Hexagonal AuAg2Pb from first principles

This crystal was derived from AuCu2Sn (P-6m2; itself made from SnCu by substitution) by replacing Sn by Pb, then replacing Cu by Ag.

How was it computed?
The geometry is from PBE (VASP, 500 eV cutoff) under symmetry constraints. Values from the machine-learned potential PET-MAD-S 1.6 follow a separate relaxation.

Computing times, on virtual CPUs of a shared server
Method | k-points | One run
PBE (VASP) | 10×10×7 | not given
rSCAN (GPAW) | 10×10×7 | 2.5 min on 4 CPUs
PET-MAD-S 1.6 | n/a | under 1 s on 1 CPU
One run is the wall time to compute the 4-atom cell from scratch, at fixed geometry with those k-points, plus any analysis of its bands, orbitals and charges, which differs between methods.

A machine-learned potential finds that this structure, once disturbed, distorts and gains at least 147 meV per atom. The density of states is a broadened average over interpolated bands, and can be 20% or more from the value at the Fermi level itself. The Fermi velocity is from interpolated bands, which at times puts it 10 to 20% too low.

What does the calculation predict?
Formation energy (eV/atom): PBE gives 0.170, PET-MAD-S 1.6 gives 0.190
Volume per atom (Å³): PBE gives 23.65, PET-MAD-S 1.6 gives 22.83
Density of states at E_F (states/eV per atom): PBE gives 0.41
Highest phonon at Γ (cm⁻¹): PBE gives 162, PET-MAD-S 1.6 gives 179
Mean Fermi velocity (10⁵ m/s): PBE gives 9.2

It has no band gap in PBE. The force field EAM has no result, as its cell changes shape by over a third as it relaxes.

What is known of its stability?
At 0 K, PBE finds it unstable against strain, though PBE in the program GPAW finds no imaginary vibration at the zone centre. In PBE it is unstable against its elements.

Where are the atoms?
The crystal is hexagonal (P-6m2). Its primitive cell in extended XYZ format, in Å:
4
Lattice="4.3646 0 0 -2.1823 3.7798 0 0 0 5.7335" pbc="T T T"
Ag 2.182 1.26 4.241
Ag 2.182 1.26 1.493
Pb 0 0 0
Au 0 2.52 2.867